Relaxed structures: Pt3SSe3Te2

One point defect at a time was put into Pt3SSe3Te2: Se-on-Te antisite (site 2 of 2); Pt vacancy (next to 6 Se). The perfect cell has 36 atoms. Its lattice was held, and the atoms relaxed.

A neutral Se-on-Te antisite (site 2 of 2) in Pt3SSe3Te2 (P3m1), 36-atom cell, relaxed in PBE+D3(BJ) (VASP):
{"group": "P3m1", "cell": {"a": 7.687, "c": 14.617}, "sites": [["Pt", "1b", "1/3", "2/3", 0.013], ["Pt", "1b", "1/3", "2/3", 0.3369], ["Pt", "1b", "1/3", "2/3", 0.6483], ["Pt", "3d", 0.3288, 0.1644, 0.0122], ["Pt", "3d", 0.3331, 0.1665, 0.6458], ["Pt", "3d", 0.3335, 0.1667, 0.3373], ["S", "1a", 0, 0, 0.5669], ["S", "3d", 0.0019, 0.5009, 0.5675], ["Se", "1a", 0, 0, 0.253], ["Se", "1a", 0, 0, 0.9268], ["Se", "1c", "2/3", "1/3", 0.0966], ["Se", "1c", "2/3", "1/3", 0.4223], ["Se", "3d", 0.1668, 0.3337, 0.102], ["Se", "3d", 0.1669, 0.3338, 0.4222], ["Se", "3d", 0.5001, 0.0003, 0.2525], ["Te", "1c", "2/3", "1/3", 0.7409], ["Te", "3d", 0.0002, 0.5001, 0.916], ["Te", "3d", 0.1652, 0.3304, 0.7428]]}

A neutral Pt vacancy (next to 6 Se) in Pt3SSe3Te2 (P3m1), 36-atom cell, relaxed in PBE+D3(BJ) (VASP):
{"group": "P3m1", "cell": {"a": 7.687, "c": 14.617}, "sites": [["Pt", "1a", 0, 0, 0.016], ["Pt", "1a", 0, 0, 0.6431], ["Pt", "3d", 0.0074, 0.5037, 0.6447], ["Pt", "3d", 0.5003, 0.0006, 0.3371], ["Pt", "3d", 0.5027, 0.0054, 0.0153], ["S", "1c", "2/3", "1/3", 0.5533], ["S", "3d", 0.1688, 0.3376, 0.566], ["Se", "1b", "1/3", "2/3", 0.114], ["Se", "1b", "1/3", "2/3", 0.422], ["Se", "1c", "2/3", "1/3", 0.2518], ["Se", "3d", 0.1743, 0.3486, 0.2497], ["Se", "3d", 0.3348, 0.1674, 0.104], ["Se", "3d", 0.3543, 0.1771, 0.4257], ["Te", "1b", "1/3", "2/3", 0.7508], ["Te", "1c", "2/3", "1/3", 0.91], ["Te", "3d", 0.1683, 0.3366, 0.9209], ["Te", "3d", 0.3368, 0.1684, 0.737]]}
